Orthorhombic HoCr2Mn4Sn6 from first principles

The starting structure is that of ErMn4Fe2Sn6 (Cmm2), with Er replaced by Ho, and Fe replaced by Cr.

Method
VASP relaxed the atoms and the lattice in PBE, with PBE PAW potentials (Cr_pv, Mn_pv, Sn_d, Ho_3), a 520 eV cutoff, Gaussian smearing of 0.1 eV and 6×6×3 k-points along the computed cell's own vectors. The spins are collinear and spin–orbit coupling is left out, so no moment has an orbital part. An atom's moment is the part within a sphere round it, so the atoms' moments needn't add up to the cell's. In a test, such moments on V to Ni lay typically 0.2 to 0.4 μB from measured ordered moments. In a test, a search of spin orders like the one below ended with antiparallel spins for three in four known antiferromagnets, and with parallel ones for seven in eight ferromagnets.

Computing times, on virtual CPUs of a shared Intel Xeon server
Method | k-points | Work | Runs | Total CPU time
PBE (VASP) | 6×6×3 | 1 cell of 13 atoms, relaxed | 6 | 13 h
A total includes any relaxation, mostly from another method's geometry, and further runs for band edges, spin states, other properties or references, whose cells and meshes can differ.

The 4f electrons of Ho are frozen in the core, as in Ho³⁺, so no computed moment includes theirs. By Hund's rules the free ion has 10 μB, from spin and orbit together, and a crystal's field can lower that. The PBE formation energy is against the pure elements, each relaxed by the same method, and has no fitted corrections. In a test on known compounds, such values lay typically 0.05 eV per atom from measured enthalpies, and over 0.18 in one case of ten. It doesn't show whether the crystal is stable against other compounds.

Structure
The crystal is orthorhombic, Cmm2 (No. 35), with a = 5.417 Å, b = 9.494 Å, c = 9.029 Å. These and the sites are of the conventional cell, and the computed one has 13 atoms.

Element | Site | Position | Spin moment in PBE, without the 4f electrons of Ho (μB)
Cr | 4c | 1/4, 1/4, 0.7530 | 0.63
Mn | 2a | 0, 0, 0.7531 | 2.81
Mn | 4c | 1/4, 1/4, 0.2480 | 2.53
Mn | 2a | 0, 0, 0.2491 | 2.45
Sn | 4e | 0, 0.1671, 0.0009 | −0.10
Sn | 4e | 0, 0.1678, 0.5011 | −0.09
Sn | 2b | 0, 1/2, 0.6644 | −0.06
Sn | 2b | 0, 1/2, 0.3315 | −0.13
Ho | 2b | 0, 1/2, 0.9963 | −0.28

Results
Property | Method and value
Net spin moment of the 13-atom cell, without the 4f electrons of Ho | PBE gives 10.85 μB
Formation energy | PBE gives −0.057 eV/atom
Volume | PBE gives 17.86 Å³ per atom

In PBE the state given has parallel spins, and no gap or one of under 0.1 eV. Its spins started with sizes of 3 μB on Cr and 4 μB on Mn. The crystal was first relaxed from a start with parallel spins, and two other patterns of signs were then tried at that geometry. The first state is the one given. The nearest other had antiparallel spins that cancel, and lay 16 meV per atom of Cr or Mn above it. An order that wasn't tried may lie lower. The relaxation kept the symmetry of the atoms and their starting spins. Any distortions of under 0.02 Å were then averaged out.